Relaxed structures: CsScCdBr6

In CsScCdBr6, one Br atom in 18 was replaced by S or Se. All runs used one cell of 27 atoms, in which the atoms and the lattice relaxed.

CsScCdBr6 (P312), relaxed in r2SCAN+rVV10:
{"group": "P312", "cell": {"a": 6.981, "c": 8.068}, "sites": [["Br", "6l", 0.3732, 0.0124, 0.3069], ["Cd", "1d", "1/3", "2/3", 0.5], ["Cs", "1a", 0, 0, 0], ["Sc", "1f", "2/3", "1/3", 0.5]]}

CsScCdBr6 (P312), relaxed in HISS:
{"group": "P312", "cell": {"a": 7.06, "c": 8.133}, "sites": [["Br", "6l", 0.3784, 0.0131, 0.3096], ["Cd", "1d", "1/3", "2/3", 0.5], ["Cs", "1a", 0, 0, 0], ["Sc", "1f", "2/3", "1/3", 0.5]]}

S substituting for Br in CsScCdBr6 (P312), 1 in 18, spin-polarized, relaxed in HSE06:
27
Lattice="7.057 0.0127 8.1631 -3.5977 6.1184 8.2337 -3.5947 -6.0866 8.2145" pbc="T T T"
Br -2.175 -3.869 5.626
Br -2.344 3.822 5.592
Br 4.45 0.119 5.871
Cs -0.141 -0.052 8.235
Br 2.247 3.82 10.624
Br -4.499 0.088 10.737
Br 2.551 0.06 10.694
Br -1.498 2.296 10.714
Br 2 -4.013 10.807
Br -1.285 -2.287 10.87
Sc 3.476 2.067 12.191
Cd -3.621 -2.031 12.302
Cd 3.46 -2.032 12.271
Sc -3.611 2.069 12.287
Cd -0.043 4.196 12.277
Sc -0.058 -4.069 12.483
Br 1.308 2.3 13.739
Br 4.368 0.133 13.79
Br -2.399 3.866 13.818
Br -2.298 -3.952 13.877
Br 1.228 -2.237 13.915
Br -2.73 0.117 13.876
Cs -0.029 0.143 16.366
Cs -6.991 -0.007 16.499
Br 2.054 -3.874 18.883
Br 2.108 3.786 18.881
S -4.48 0.153 19.17

S substituting for Br in CsScCdBr6 (P312), 1 in 18, spin-polarized, relaxed in PBEsol:
27
Lattice="6.9156 -0.1197 7.9532 -3.6251 5.9781 8.0092 -3.4826 -5.9687 8.0663" pbc="T T T"
Br -2.416 3.846 5.371
Br -2.104 -3.846 5.506
Br 1.136 2.117 5.716
Br 4.259 0.01 5.997
Cs -0.24 -0.181 8.089
Br -1.59 2.375 10.249
Br 2.186 3.542 10.164
Br 2.435 -0.158 10.405
Br -4.373 -0.01 10.363
Br 1.927 -4.223 10.722
Br -1.196 -2.305 10.753
Sc 3.354 1.897 11.798
Sc -3.617 2.022 11.887
Cd -0.044 4.108 11.906
Cd 3.4 -2.11 12.053
Cd -3.549 -2.023 12.051
Sc -0.132 -4.123 12.44
Br 1.163 2.159 13.303
Br -2.489 3.89 13.327
Br 4.25 0.058 13.492
Br -2.663 0.172 13.508
Br 1.249 -2.279 13.719
Cs -0.088 0.13 15.985
Cs -6.739 -0.106 16.24
Br 1.811 3.448 18.258
Br 2.078 -4.034 18.44
S -4.13 0.168 18.643

S substituting for Br in CsScCdBr6 (P312), 1 in 18, spin-polarized, relaxed in r2SCAN:
27
Lattice="6.9934 -0.021 8.1977 -3.5805 6.057 8.2566 -3.5446 -6.0354 8.2591" pbc="T T T"
Br -2.169 -3.867 5.637
Br -2.357 3.822 5.593
Br 4.444 0.085 5.92
Cs -0.174 -0.101 8.272
Br 2.242 3.781 10.649
Br 2.484 0.008 10.732
Br -1.471 2.251 10.739
Br -4.48 0.055 10.778
Br 1.987 -4.055 10.884
Br -1.236 -2.237 10.972
Sc 3.439 2.008 12.22
Cd 3.427 -2.052 12.32
Sc -3.585 2.043 12.316
Cd -0.025 4.152 12.31
Cd -3.579 -2.024 12.373
Sc -0.061 -4.058 12.589
Br 4.369 0.096 13.823
Br 1.26 2.212 13.761
Br -2.41 3.883 13.821
Br -2.673 0.122 13.93
Br -2.302 -3.953 13.971
Br 1.226 -2.211 14.001
Cs -0.026 0.148 16.44
Cs -6.877 -0.025 16.582
Br 2.064 3.714 18.925
Br 2.08 -3.917 18.971
S -4.435 0.147 19.258

S substituting for Br in CsScCdBr6 (P312), 1 in 18, spin-polarized, relaxed in r2SCAN+rVV10:
27
Lattice="6.9277 -0.1185 7.9026 -3.5819 5.9522 7.9162 -3.4583 -5.9731 7.989" pbc="T T T"
Br -2.091 -3.82 5.478
Br 1.126 2.126 5.825
Br 4.288 -0.063 6.066
Cs -0.362 -0.343 7.994
Cs -3.138 5.746 8.047
Br 2.212 3.579 9.931
Br -1.522 2.347 10.07
Br 2.453 -0.196 10.181
Br -4.248 -0.083 10.189
S -0.697 -5.779 10.72
Br 1.963 -4.253 10.76
Br -1.045 -2.231 10.836
Sc 3.401 1.878 11.533
Sc -3.57 1.987 11.723
Cd 0.038 4.063 11.752
Cd 3.373 -2.116 11.939
Cd -3.482 -2.067 11.975
Sc -0.063 -4.109 12.526
Br 1.202 2.058 13.072
Br 4.465 3.76 13.088
Br -2.461 3.911 13.134
Br 4.337 0.079 13.263
Br -2.632 0.178 13.433
Br 1.338 -2.275 13.819
Cs -0.005 0.331 15.88
Br 1.845 3.379 18.01
Br 2.202 -4.044 18.17

S substituting for Br in CsScCdBr6 (P312), 1 in 18, spin-polarized, relaxed in HISS:
27
Lattice="7.0171 0.0293 8.134 -3.5587 6.0845 8.2007 -3.5749 -6.0529 8.1732" pbc="T T T"
Br -2.176 -3.855 5.61
Br -2.316 3.801 5.59
Br 4.46 0.124 5.789
Cs -0.116 -0.025 8.19
Br 2.239 3.839 10.613
Br 2.023 -3.947 10.726
Br -4.485 0.095 10.709
Br 2.535 0.087 10.655
Br -1.453 2.251 10.702
Br -1.279 -2.256 10.786
Cd -3.592 -2.018 12.249
Cd 3.445 -2.003 12.213
Sc 3.463 2.072 12.164
Cd -0.046 4.169 12.236
Sc -3.574 2.054 12.259
Sc -0.047 -4.034 12.372
Br 4.363 0.135 13.739
Br 1.307 2.285 13.708
Br -2.273 -3.939 13.785
Br 1.205 -2.205 13.826
Br -2.691 0.098 13.83
Br -2.363 3.84 13.794
Cs -0.011 0.125 16.3
Cs -6.969 0.003 16.415
Br 2.051 -3.83 18.808
Br 2.149 3.814 18.834
S -4.493 0.14 19.074

Se substituting for Br in CsScCdBr6 (P312), 1 in 18, spin-polarized, relaxed in HSE06:
27
Lattice="7.1085 0.0499 8.2319 -3.5299 6.1601 8.2486 -3.5606 -6.1125 8.2016" pbc="T T T"
Br -2.166 -3.868 5.646
Br -2.315 3.825 5.61
Br 4.439 0.145 5.854
Cs -0.04 -0.037 8.237
Cs -3.489 6.115 8.209
Br 2.665 0.104 10.748
Br 2.362 3.85 10.67
Br 2.099 -3.943 10.843
Br -4.462 0.11 10.788
Br -1.398 2.229 10.785
Br -1.199 -2.223 10.906
Cd -3.553 -2.008 12.325
Cd 3.555 -1.987 12.335
Sc -3.525 2.072 12.341
Sc 3.579 2.11 12.258
Cd 0.025 4.203 12.279
Sc 0.022 -4.017 12.496
Br 1.396 2.359 13.788
Br -2.221 -3.922 13.888
Br -2.681 0.117 13.942
Br 4.443 0.174 13.873
Br -2.3 3.859 13.872
Br 1.302 -2.218 13.965
Cs 0.078 0.186 16.416
Br 2.212 -3.848 18.969
Br 2.298 3.863 18.999
Se -4.421 0.179 19.077

Se substituting for Br in CsScCdBr6 (P312), 1 in 18, spin-polarized, relaxed in PBEsol:
27
Lattice="6.961 -0.0702 8.0433 -3.5566 6.0309 8.0568 -3.4558 -5.9957 8.0745" pbc="T T T"
Br -2.376 3.836 5.434
Br -2.1 -3.839 5.528
Br 4.243 0.044 5.973
Cs -0.124 -0.17 8.101
Br 2.308 3.604 10.281
Br -1.468 2.281 10.378
Br 2.533 -0.089 10.502
Br -4.372 0.027 10.463
Br 2.009 -4.132 10.77
Br -1.119 -2.21 10.827
Sc 3.452 1.949 11.928
Sc -3.528 2.032 11.978
Cd 0.022 4.124 11.952
Cd 3.484 -2.058 12.13
Cd -3.495 -1.989 12.106
Sc -0.056 -4.048 12.473
Br 1.254 2.227 13.416
Br -2.384 3.889 13.423
Br 4.329 0.094 13.611
Br -2.63 0.174 13.621
Br -2.28 -3.838 13.805
Br 1.321 -2.254 13.807
Cs -0.007 0.165 16.081
Cs -6.834 -0.039 16.166
Br 2.017 3.571 18.438
Br 2.219 -3.988 18.596
Se -4.098 0.215 18.613

Se substituting for Br in CsScCdBr6 (P312), 1 in 18, spin-polarized, relaxed in r2SCAN:
27
Lattice="7.047 0.0265 8.2842 -3.4981 6.1019 8.2827 -3.5066 -6.0626 8.2506" pbc="T T T"
Br -2.32 3.824 5.624
Br -2.161 -3.869 5.662
Br 4.434 0.112 5.888
Cs -0.054 -0.064 8.283
Br 2.364 3.832 10.731
Br -4.434 0.09 10.844
Br 2.612 0.069 10.806
Br -1.347 2.181 10.845
Br 2.108 -3.968 10.922
Br -1.14 -2.16 11.01
Sc 3.549 2.064 12.318
Cd 0.043 4.172 12.339
Cd -3.503 -1.998 12.401
Cd 3.532 -1.996 12.404
Sc -3.48 2.045 12.395
Sc 0.031 -4.003 12.585
Br 1.36 2.276 13.839
Br 4.456 0.143 13.932
Br -2.291 3.863 13.918
Br -2.216 -3.935 13.967
Br -2.613 0.111 14.016
Br 1.3 -2.194 14.059
Cs -6.946 -0.007 16.504
Cs 0.097 0.181 16.509
Br 2.246 -3.87 19.085
Br 2.296 3.822 19.096
Se -4.377 0.178 19.18

Se substituting for Br in CsScCdBr6 (P312), 1 in 18, spin-polarized, relaxed in r2SCAN+rVV10:
27
Lattice="6.9721 -0.0048 8.1559 -3.4729 6.0347 8.1415 -3.4491 -6.0019 8.1285" pbc="T T T"
Br -2.332 3.815 5.514
Br -2.129 -3.839 5.598
Br 1.233 2.105 5.704
Br 4.364 0.067 5.881
Cs -3.374 5.966 8.117
Cs -0.081 -0.125 8.152
Br 2.35 3.766 10.482
Br 2.566 0.012 10.59
Br -4.38 0.061 10.628
Br -1.327 2.156 10.608
Br 2.09 -4.007 10.793
Br -1.07 -2.11 10.89
Sc 3.509 2.006 12.082
Cd 0.065 4.125 12.101
Cd -3.449 -1.987 12.214
Cd 3.49 -2.01 12.22
Sc -3.443 2.017 12.174
Sc 0.028 -3.982 12.473
Br 1.322 2.205 13.59
Br 4.43 0.12 13.717
Br -2.275 3.853 13.667
Br -2.57 0.118 13.82
Br 1.315 -2.19 13.931
Cs 0.095 0.224 16.249
Br 2.242 3.733 18.737
Br 2.274 -3.891 18.756
Se -4.317 0.194 18.861

Se substituting for Br in CsScCdBr6 (P312), 1 in 18, spin-polarized, relaxed in HISS:
27
Lattice="7.068 0.0464 8.2022 -3.5 6.1204 8.2078 -3.5314 -6.0812 8.1666" pbc="T T T"
Br -2.161 -3.858 5.622
Br -2.298 3.809 5.597
Br 4.436 0.13 5.792
Cs -0.028 -0.032 8.197
Br 2.356 3.847 10.646
Br -4.436 0.102 10.746
Br 2.646 0.103 10.706
Br 2.115 -3.913 10.782
Br -1.181 -2.198 10.849
Br -1.359 2.19 10.751
Sc 3.562 2.092 12.221
Cd 0.028 4.17 12.227
Cd -3.52 -2.002 12.278
Cd 3.542 -1.981 12.28
Sc -3.492 2.051 12.292
Sc 0.03 -4 12.413
Br 1.387 2.323 13.74
Br -2.196 -3.909 13.825
Br 4.442 0.157 13.816
Br -2.276 3.838 13.82
Br 1.295 -2.209 13.897
Br -2.64 0.103 13.885
Cs 0.093 0.161 16.348
Cs 3.585 6.132 16.368
Br 2.219 -3.835 18.898
Br 2.318 3.852 18.927
Se -4.421 0.157 18.984
